Relaxed structures: Sn3S4Se2

In Sn3S4Se2, every Sn atom was replaced by V, Ge, Zr or Hf. Each began in the structure of Sn3S4Se2, and the atoms and the lattice relaxed within its symmetry.

V3S4Se2 (P3m1), spin-polarized, relaxed in r2SCAN+D3(BJ):
{"group": "P3m1", "cell": {"a": 3.301, "c": 17.503}, "sites": [["S", "1b", "1/3", "2/3", 0.4177], ["S", "1c", "2/3", "1/3", 0.2577], ["S", "1c", "2/3", "1/3", 0.5795], ["S", "1c", "2/3", "1/3", 0.9184], ["Se", "1b", "1/3", "2/3", 0.0878], ["Se", "1b", "1/3", "2/3", 0.7487], ["V", "1a", 0, 0, 0.3378], ["V", "1a", 0, 0, 0.6567], ["V", "1a", 0, 0, 0.9958]]}

V3S4Se2 (P3m1), spin-polarized, relaxed in rVV10:
{"group": "P3m1", "cell": {"a": 3.306, "c": 17.805}, "sites": [["S", "1b", "1/3", "2/3", 0.4186], ["S", "1c", "2/3", "1/3", 0.2573], ["S", "1c", "2/3", "1/3", 0.5785], ["S", "1c", "2/3", "1/3", 0.9175], ["Se", "1b", "1/3", "2/3", 0.0885], ["Se", "1b", "1/3", "2/3", 0.7494], ["V", "1a", 0, 0, 0.338], ["V", "1a", 0, 0, 0.6565], ["V", "1a", 0, 0, 0.9957]]}

V3S4Se2 (P3m1), held on the lattice of Sn3S4Se2, spin-polarized, relaxed in r2SCAN+D3(BJ):
{"group": "P3m1", "cell": {"a": 3.715, "c": 18.135}, "sites": [["S", "1b", "1/3", "2/3", 0.363], ["S", "1c", "2/3", "1/3", 0.2308], ["S", "1c", "2/3", "1/3", 0.6301], ["S", "1c", "2/3", "1/3", 0.9366], ["Se", "1b", "1/3", "2/3", 0.0793], ["Se", "1b", "1/3", "2/3", 0.7737], ["V", "1a", 0, 0, 0.2991], ["V", "1a", 0, 0, 0.6901], ["V", "1a", 0, 0, 0.9971]]}

V3S4Se2 (P3m1), held on the lattice of Sn3S4Se2, spin-polarized, relaxed in rVV10:
{"group": "P3m1", "cell": {"a": 3.805, "c": 17.734}, "sites": [["S", "1b", "1/3", "2/3", 0.3707], ["S", "1c", "2/3", "1/3", 0.2366], ["S", "1c", "2/3", "1/3", 0.6236], ["S", "1c", "2/3", "1/3", 0.9352], ["Se", "1b", "1/3", "2/3", 0.0802], ["Se", "1b", "1/3", "2/3", 0.7685], ["V", "1a", 0, 0, 0.3068], ["V", "1a", 0, 0, 0.6822], ["V", "1a", 0, 0, 0.9961]]}
